Relaxed structures: WMo2Si6

Films of WMo2Si6 with (001) faces were cut to different thicknesses. Each has the bulk's composition, and bare surfaces. Indices refer to the conventional cell of the ordered crystal (C222). On the hexagonal axes of the simpler crystal in which Mo and W aren't told apart, (001) is of the type {0001}. The in-plane lattice was held at the bulk's, and all atoms relaxed.

The (001) surface of WMo2Si6 (C222), 6.6 Å film, relaxed in r2SCAN:
9
Lattice="4.5827 -0.0013 0 -2.2894 3.9699 0 0 0 17.3951" pbc="T T F"
Si 0.014 1.351 6.471
Si 2.279 2.618 6.471
Mo 2.291 -0.001 6.673
Si 3.503 0.623 8.698
W 1.147 1.984 8.698
Si -1.21 3.346 8.698
Mo -1.145 1.985 10.722
Si 1.163 0.686 10.924
Si 1.13 3.282 10.924

The (001) surface of WMo2Si6 (C222), 13.2 Å film, relaxed in r2SCAN:
18
Lattice="4.5827 -0.0013 0 -2.2894 3.9699 0 0 0 23.9739" pbc="T T F"
Si 0.045 1.357 6.459
Si 2.249 2.611 6.459
Mo 2.291 -0.001 6.68
Si 3.491 0.66 8.687
W 1.147 1.984 8.734
Si -1.198 3.308 8.687
Si 1.123 0.638 10.892
Mo -1.145 1.985 10.901
Si 1.17 3.331 10.892
Mo 2.291 -0.001 13.073
Si -0.008 1.292 13.082
Si 2.302 2.677 13.082
W 1.147 1.984 15.24
Si 3.464 0.614 15.287
Si -1.171 3.354 15.287
Mo -1.145 1.985 17.294
Si 1.154 0.716 17.515
Si 1.14 3.252 17.515

The (001) surface of WMo2Si6 (C222), 19.7 Å film, relaxed in r2SCAN:
27
Lattice="4.5827 -0.0013 0 -2.2894 3.9699 0 0 0 30.5528" pbc="T T F"
Si 0.043 1.362 6.455
Si 2.25 2.607 6.455
Mo 2.291 -0.001 6.684
Si 3.495 0.665 8.686
W 1.147 1.984 8.733
Si -1.202 3.303 8.686
Si 1.129 0.637 10.889
Mo -1.145 1.985 10.91
Si 1.165 3.331 10.889
Mo 2.291 -0.001 13.092
Si 0 1.292 13.079
Si 2.293 2.677 13.079
Si 3.457 0.65 15.276
W 1.147 1.984 15.276
Si -1.163 3.319 15.276
Si 1.119 0.645 17.474
Mo -1.145 1.985 17.461
Si 1.174 3.323 17.474
Mo 2.291 -0.001 19.643
Si -0.011 1.296 19.663
Si 2.305 2.673 19.663
W 1.147 1.984 21.82
Si 3.462 0.608 21.867
Si -1.169 3.361 21.867
Mo -1.145 1.985 23.868
Si 1.159 0.717 24.098
Si 1.135 3.251 24.098
